Relaxed structures: MgZnTe2

Films of MgZnTe2 with (11-20) faces were cut to different thicknesses. Each has the bulk's composition, and bare surfaces. Indices refer to the conventional cell of the ordered crystal (R3m). On the cubic axes of the simpler crystal in which Mg and Zn aren't told apart, (11-20) is of the type {110}. The in-plane lattice was held at the bulk's, and all atoms relaxed.

The (11-20) surface of MgZnTe2 (R3m), 11.0 Å film, relaxed in PBEsol (Quantum ESPRESSO):
20
Lattice="7.7054 -0.0008 0 -2.5155 7.1998 0 0 0 21.8142" pbc="T T F"
Te 3.935 2.79 6.174
Te -1.353 6.26 6.425
Mg 3.593 0.202 6.942
Zn 6.125 3.771 7.113
Mg 2.715 3.512 8.549
Te 2.814 6.264 8.686
Zn -2.384 7.121 8.674
Te 0.057 2.597 8.755
Te 3.999 2.689 10.907
Zn -1.189 3.54 10.907
Te -1.229 6.217 10.907
Mg 1.428 7.114 10.907
Te 0.057 2.597 13.059
Te 2.814 6.264 13.128
Zn -2.384 7.121 13.141
Mg 2.715 3.512 13.265
Zn 6.125 3.771 14.701
Mg 3.593 0.202 14.872
Te -1.353 6.26 15.389
Te 3.935 2.79 15.64
